Relaxed structures: La5Nb2O12

In La5Nb2O12, every La atom was replaced by Sc or Nd. Each began in the structure of La5Nb2O12, and the atoms and the lattice relaxed within its symmetry.

La5Nb2O12 (C2/m), relaxed in BEEF-vdW (VASP):
{"group": "C2/m", "cell": {"a": 13.069, "b": 6.146, "c": 7.91, "beta": 107.45}, "sites": [["La", "2a", 0, 0, 0], ["La", "4i", 0.1914, 0.5, 0.33], ["La", "4i", 0.192, 0.5, 0.8596], ["Nb", "4h", 0, 0.2378, 0.5], ["O", "4i", 0.0012, 0.5, 0.3211], ["O", "4i", 0.0014, 0, 0.6822], ["O", "8j", 0.1558, 0.2493, 0.0788], ["O", "8j", 0.1573, 0.2627, 0.5775]]}

La5Nb2O12 (C2/m), relaxed in r2SCAN+D3(BJ) (our DFT code):
{"group": "C2/m", "cell": {"a": 12.955, "b": 6.078, "c": 7.824, "beta": 107.38}, "sites": [["La", "2a", 0, 0, 0], ["La", "4i", 0.1923, 0.5, 0.3309], ["La", "4i", 0.1924, 0.5, 0.8598], ["Nb", "4h", 0, 0.2387, 0.5], ["O", "4i", 0.0012, 0.5, 0.3213], ["O", "4i", 0.0014, 0, 0.6827], ["O", "8j", 0.156, 0.2491, 0.0789], ["O", "8j", 0.1576, 0.2631, 0.5776]]}

La5Nb2O12 (C2/m), relaxed in HSE06 (our DFT code):
{"group": "C2/m", "cell": {"a": 12.944, "b": 6.069, "c": 7.839, "beta": 107.44}, "sites": [["La", "2a", 0, 0, 0], ["La", "4i", 0.1922, 0.5, 0.331], ["La", "4i", 0.1924, 0.5, 0.8599], ["Nb", "4h", 0, 0.2389, 0.5], ["O", "4i", 0.001, 0, 0.681], ["O", "4i", 0.0013, 0.5, 0.3224], ["O", "8j", 0.1562, 0.2492, 0.0792], ["O", "8j", 0.157, 0.263, 0.5775]]}

Sc5Nb2O12 (C2/m), relaxed in PBEsol (our DFT code):
{"group": "C2/m", "cell": {"a": 11.578, "b": 5.589, "c": 7.014, "beta": 107.38}, "sites": [["Nb", "4h", 0, 0.2442, 0.5], ["O", "4i", 0.0058, 0.5, 0.2922], ["O", "4i", 0.0118, 0, 0.2994], ["O", "8j", 0.1507, 0.2513, 0.0622], ["O", "8j", 0.1746, 0.2649, 0.6042], ["Sc", "2a", 0, 0, 0], ["Sc", "4i", 0.1883, 0.5, 0.3028], ["Sc", "4i", 0.2051, 0.5, 0.8644]]}

Sc5Nb2O12 (C2/m), relaxed in BEEF-vdW (VASP):
{"group": "C2/m", "cell": {"a": 11.708, "b": 5.677, "c": 7.165, "beta": 107.34}, "sites": [["Nb", "4h", 0, 0.2428, 0.5], ["O", "4i", 0.0088, 0.5, 0.2977], ["O", "4i", 0.0142, 0, 0.3023], ["O", "8j", 0.15, 0.2511, 0.0598], ["O", "8j", 0.1738, 0.2619, 0.6098], ["Sc", "2a", 0, 0, 0], ["Sc", "4i", 0.188, 0.5, 0.2952], ["Sc", "4i", 0.2048, 0.5, 0.8626]]}

Sc5Nb2O12 (C2/m), relaxed in r2SCAN+D3(BJ) (our DFT code):
{"group": "C2/m", "cell": {"a": 11.61, "b": 5.604, "c": 7.007, "beta": 107.34}, "sites": [["Nb", "4h", 0, 0.2439, 0.5], ["O", "4i", 0.0056, 0.5, 0.2924], ["O", "4i", 0.0113, 0, 0.2993], ["O", "8j", 0.1508, 0.2513, 0.0627], ["O", "8j", 0.1741, 0.2651, 0.6031], ["Sc", "2a", 0, 0, 0], ["Sc", "4i", 0.1886, 0.5, 0.3045], ["Sc", "4i", 0.2049, 0.5, 0.8649]]}

Sc5Nb2O12 (C2/m), relaxed in HSE06 (our DFT code):
{"group": "C2/m", "cell": {"a": 11.625, "b": 5.605, "c": 7.031, "beta": 107.3}, "sites": [["Nb", "4h", 0, 0.2438, 0.5], ["O", "4i", 0.0069, 0.5, 0.2955], ["O", "4i", 0.0112, 0, 0.3006], ["O", "8j", 0.1512, 0.2512, 0.0632], ["O", "8j", 0.1731, 0.2641, 0.6043], ["Sc", "2a", 0, 0, 0], ["Sc", "4i", 0.189, 0.5, 0.3028], ["Sc", "4i", 0.2047, 0.5, 0.8642]]}

Sc5Nb2O12 (C2/m), held on the lattice of La5Nb2O12, relaxed in r2SCAN (our DFT code):
{"group": "C2/m", "cell": {"a": 12.985, "b": 6.096, "c": 7.85, "beta": 107.39}, "sites": [["Nb", "4h", 0, 0.2428, 0.5], ["O", "4i", 0.0134, 0, 0.6838], ["O", "4i", 0.0254, 0.5, 0.6845], ["O", "8j", 0.1203, 0.215, 0.1443], ["O", "8j", 0.1538, 0.2747, 0.5052], ["Sc", "2a", 0, 0, 0], ["Sc", "4i", 0.1142, 0.5, 0.262], ["Sc", "4i", 0.1939, 0, 0.3467]]}

Sc5Nb2O12 (C2/m), held on the lattice of La5Nb2O12, relaxed in PBEsol (our DFT code):
{"group": "C2/m", "cell": {"a": 12.891, "b": 6.04, "c": 7.792, "beta": 107.39}, "sites": [["Nb", "4h", 0, 0.2433, 0.5], ["O", "4i", 0.0125, 0, 0.6855], ["O", "4i", 0.0263, 0.5, 0.6865], ["O", "8j", 0.121, 0.2153, 0.1434], ["O", "8j", 0.1544, 0.2761, 0.5064], ["Sc", "2a", 0, 0, 0], ["Sc", "4i", 0.1145, 0.5, 0.2621], ["Sc", "4i", 0.1935, 0, 0.3473]]}

Sc5Nb2O12 (C2/m), held on the lattice of La5Nb2O12, relaxed in BEEF-vdW (VASP):
{"group": "C2/m", "cell": {"a": 13.068, "b": 6.147, "c": 7.91, "beta": 107.45}, "sites": [["Nb", "4h", 0, 0.2413, 0.5], ["O", "4i", 0.0162, 0, 0.6848], ["O", "4i", 0.0261, 0.5, 0.6856], ["O", "8j", 0.1212, 0.2152, 0.1431], ["O", "8j", 0.1532, 0.2736, 0.5044], ["Sc", "2a", 0, 0, 0], ["Sc", "4i", 0.1132, 0.5, 0.2608], ["Sc", "4i", 0.1956, 0, 0.345]]}

Sc5Nb2O12 (C2/m), held on the lattice of La5Nb2O12, relaxed in HSE06 (our DFT code):
{"group": "C2/m", "cell": {"a": 12.943, "b": 6.069, "c": 7.838, "beta": 107.43}, "sites": [["Nb", "4h", 0, 0.2429, 0.5], ["O", "4i", 0.0145, 0, 0.6828], ["O", "4i", 0.0259, 0.5, 0.684], ["O", "8j", 0.1202, 0.2151, 0.1442], ["O", "8j", 0.1533, 0.2743, 0.5038], ["Sc", "2a", 0, 0, 0], ["Sc", "4i", 0.1133, 0.5, 0.2615], ["Sc", "4i", 0.1938, 0, 0.3462]]}
